Crystal record: Rb2Hg3Sn2S8 (P-1)

This crystal was modelled from Cs2Hg3Sn2S8 (P-1) by replacing Cs by Rb.

Structure relaxed by r2SCAN in a DFT program. Relaxed separately: the hybrid HSE06 and PBEsol.

Computing times, on virtual CPUs of a shared AMD EPYC server
Method | k-points | One run
r2SCAN | 4×4×3 | 2.6 min on 1 CPU
PBEsol | 4×4×3 | 98 s on 1 CPU
r2SCAN+D3(BJ)-ATM | 4×4×3 | 54 s on 1 CPU
HSE06 | 2×2×2 | 55 s on 2 CPUs
HISS+SOC | 3×3×2 | 2.5 min on 16 CPUs
One run is the wall time to compute the 15-atom cell from scratch, at fixed geometry with those k-points, plus any analysis of its bands, orbitals and charges, which differs between methods. Semilocal runs correct the energies, forces and stresses of HSE06 and HISS+SOC for a coarse k-mesh, and a single run's time leaves them out.

Spin-orbit coupling is left out of the properties listed below, though the crystal holds Hg. The formation energy's elemental references include the S8 molecule. The HSE06 k-mesh is coarse, which can put its gap about 0.1 eV off.

Triclinic, P-1 (No. 2), with a = 6.777 Å, b = 7.998 Å, c = 9.239 Å, α = 108.7°, β = 91.9°, γ = 109.5°
S 2i (0.985, 0.296, 0.013), 2i (0.143, 0.640, 0.391), 2i (0.236, 0.139, 0.373), 2i (0.416, 0.161, 0.844)
Sn 2i (0.246, 0.834, 0.234)
Rb 2i (0.607, 0.460, 0.250)
Hg 1a (0, 0, 0), 2i (0.831, 0.084, 0.380)

Property | Method and value
Band gap (eV) | r2SCAN gives 2.01, HSE06 gives 2.75, PBEsol gives 1.53
Formation energy (eV/atom) | r2SCAN gives −0.657, HSE06 gives −0.609, PBEsol gives −0.545
Volume per atom (Å³) | r2SCAN gives 29.45, HSE06 gives 31.48, PBEsol gives 28.05
Bulk modulus (GPa) | r2SCAN gives 16, PBEsol gives 17
Harmonic-mean electron mass (m_e) | r2SCAN gives 0.321, PBEsol gives 0.286
Harmonic-mean hole mass (m_e) | PBEsol gives 1.21

In r2SCAN the valence edge is mainly S p. The machine-learned potential MACE-MPA-0 has no result, as it relaxes the crystal to another structure.

A sample of this composition has been made, with a cell that fits P21/c (Marking et al., 1998).

At 0 K, PBEsol finds no imaginary vibration at the zone centre, though HSE06 finds almost no stiffness against one strain.